Trigonal Pb2GeTe3 from first principles

Pb2GeTe3 was modelled from Pb2GeSe3 (P-3m1; itself made from PbSe by substitution) by rearranging the Ge and Pb atoms into a pattern of space group P3m1, then replacing Se by Te.

Method
The geometry is from PBEsol (VASP, 500 eV cutoff) under symmetry constraints. Single-point runs followed with the hybrid HSE06@PBE (GPAW) and TASK (GPAW).

Computing times, on virtual CPUs of a shared server
Method | k-points | One run
PBEsol (VASP) | 6×6×1 | not given
TASK (GPAW) | 6×6×1 | 3.2 min on 2 CPUs
HSE06@PBE (GPAW) | 3×3×1 | 60 s on 4 CPUs
One run is the wall time to compute the 12-atom cell from scratch, at fixed geometry with those k-points, plus any analysis of its bands, orbitals and charges, which differs between methods.

A machine-learned potential finds that this structure, once disturbed, distorts and gains at least 7 meV per atom. The HSE06@PBE k-mesh misses a band edge, which was reached by a step of 0.46 eV along the PBEsol bands. Spin-orbit coupling is left out of the properties listed below, though the crystal holds Pb and Te.

Structure
The crystal is trigonal (P3m1). Its primitive cell in fractional coordinates:
a, b, c = 4.407, 4.407, 22.023 Å; α, β, γ = 90°, 90°, 120°
Ge 0 0 0.0124
Ge 0.6667 0.3333 0.1587
Pb 0 0 0.4978
Pb 0.6667 0.3333 0.674
Pb 0.3333 0.6667 0.3212
Pb 0.3333 0.6667 0.8505
Te 0.3333 0.6667 0.0806
Te 0.3333 0.6667 0.5811
Te 0 0 0.2265
Te 0 0 0.7575
Te 0.6667 0.3333 0.4046
Te 0.6667 0.3333 0.9352

Properties
Band gap (eV): PBEsol gives 0.43, HSE06@PBE gives 0.72, TASK gives 0.90
Formation energy (eV/atom): PBEsol gives −0.257
Volume per atom (Å³): PBEsol gives 30.87
Harmonic-mean electron mass (m_e): PBEsol gives 0.126
Harmonic-mean hole mass (m_e): PBEsol gives 0.16

In PBEsol the gap is indirect; the valence edge is mainly Te p and Pb s; the conduction edge is mainly Pb p and Te s. Local-orbital PBE in the program CP2K disagrees on the harmonic-mean hole mass, giving 0.92 m_e.

Stability
The machine-learned potential MACE-MPA-0 relaxes the crystal into a higher symmetry, or very nearly so.